Crystal record: TiNbRuAl (F-43m)

TiNbRuAl was built from TiTaRuAl (F-43m; itself made from TiTaRu2 by substitution) by replacing Ta by Nb.

How was it computed?
GPAW relaxed the cell in PBE, with GPAW's PBE PAW data sets, plane waves to 550 eV, Gaussian smearing of 0.1 eV. A copy was also relaxed with the machine-learned potential PET-OMAD-S, r2SCAN (VASP) and LDA (VASP).

Computing times, on virtual CPUs of a shared server
Method | k-points | One run
PBE (GPAW) | 11×11×11 | 37 s on 2 CPUs
LDA (VASP) | 11×11×11 | not given
r2SCAN (VASP) | 11×11×11 | not given
PET-OMAD-S | n/a | under 1 s on 1 CPU
One run is the wall time to compute the 4-atom cell from scratch, at fixed geometry with those k-points, plus any analysis of its bands, orbitals and charges, which differs between methods.

A machine-learned potential finds that this structure, once disturbed, distorts and gains at least 150 meV per atom. The density of states is a broadened average over interpolated bands, and can be 20% or more from the value at the Fermi level itself. The Fermi velocity is from interpolated bands, which at times puts it 10 to 20% too low.

What does the calculation predict?
Property | PBE | PET-OMAD-S | r2SCAN | LDA
Formation energy (eV/atom) | −0.235 | −0.260 | −0.275 | −0.219
Volume per atom (Å³) | 15.88 | 15.38 | 15.76 | 15.15
Density of states at E_F (states/eV per atom) | 1.36 | n/a | 1.19 | 1.26
Highest phonon at Γ (cm⁻¹) | n/a | 326 | n/a | n/a
Mean Fermi velocity (10⁵ m/s) | 2.4 | n/a | 2.7 | 2.6

It has no band gap in PBE, and the states at the Fermi level are mainly Ti d, Ru d and Nb d.

What is known of its stability?
At 0 K, PBE in the program VASP finds no imaginary vibration at the zone centre, though PET-OMAD-S finds almost no stiffness against one strain.

Where are the atoms?
The crystal is cubic (F-43m). Its primitive cell in extended XYZ format, in Å:
4
Lattice="0 3.1671 3.1671 3.1671 0 3.1671 3.1671 3.1671 0" pbc="T T T"
Al 1.584 1.584 1.584
Ti 3.167 3.167 3.167
Ru 4.751 4.751 4.751
Nb 0 0 0